Relaxed structures: BN

In BN, a fraction x of the N atoms was replaced by P. Every composition used one cell of 12 atoms with 6 of these sites, and the atoms and the lattice relaxed.

BN (P63/mmc), relaxed in r2SCAN+rVV10 (VASP):
{"group": "P6_3/mmc", "cell": {"a": 2.502, "c": 6.46}, "sites": [["B", "2c", "1/3", "2/3", 0.25], ["N", "2d", "1/3", "2/3", 0.75]]}

BN (P63/mmc), relaxed in rev-vdW-DF2 (VASP):
{"group": "P6_3/mmc", "cell": {"a": 2.511, "c": 6.498}, "sites": [["B", "2d", "1/3", "2/3", 0.75], ["N", "2c", "1/3", "2/3", 0.25]]}

B3PN2 (Cmcm), unstable to distortion according to a learned potential, relaxed in r2SCAN+rVV10 (VASP):
{"group": "Cmcm", "cell": {"a": 8.236, "b": 4.748, "c": 6.852}, "sites": [["B", "4c", 0, 0.0661, 0.25], ["B", "8g", 0.1914, 0.4918, 0.25], ["N", "8g", 0.167, 0.183, 0.25], ["P", "4c", 0, 0.3165, 0.75]]}

B3PN2 (Cmcm), unstable to distortion according to a learned potential, relaxed in rev-vdW-DF2 (VASP):
{"group": "Cmcm", "cell": {"a": 8.26, "b": 4.761, "c": 6.736}, "sites": [["B", "4c", 0, 0.0618, 0.25], ["B", "8g", 0.1914, 0.4876, 0.25], ["N", "8g", 0.1671, 0.1788, 0.25], ["P", "4c", 0, 0.3207, 0.75]]}

B3P2N (Cmcm), relaxed in r2SCAN+rVV10 (VASP):
{"group": "Cmcm", "cell": {"a": 8.932, "b": 5.149, "c": 7.054}, "sites": [["B", "4c", 0, 0.0365, 0.25], ["B", "8g", 0.1412, 0.4605, 0.25], ["N", "4c", 0, 0.3197, 0.25], ["P", "8g", 0.1665, 0.181, 0.75]]}

B6P5N (P-62m), unstable to distortion according to a learned potential, relaxed in rev-vdW-DF2 (VASP):
{"group": "P-62m", "cell": {"a": 5.375, "c": 7.535}, "sites": [["B", "1b", 0, 0, 0.5], ["B", "2d", "1/3", "2/3", 0.5], ["B", "3f", 0, 0.7194, 0], ["N", "1a", 0, 0, 0], ["P", "2c", "1/3", "2/3", 0], ["P", "3g", 0, 0.6665, 0.5]]}

BP (P63/mmc), relaxed in r2SCAN+rVV10 (VASP):
{"group": "P6_3/mmc", "cell": {"a": 3.199, "c": 7.899}, "sites": [["B", "2d", "1/3", "2/3", 0.75], ["P", "2c", "1/3", "2/3", 0.25]]}

BP (P63/mmc), relaxed in rev-vdW-DF2 (VASP):
{"group": "P6_3/mmc", "cell": {"a": 3.21, "c": 7.733}, "sites": [["B", "2c", "1/3", "2/3", 0.25], ["P", "2d", "1/3", "2/3", 0.75]]}
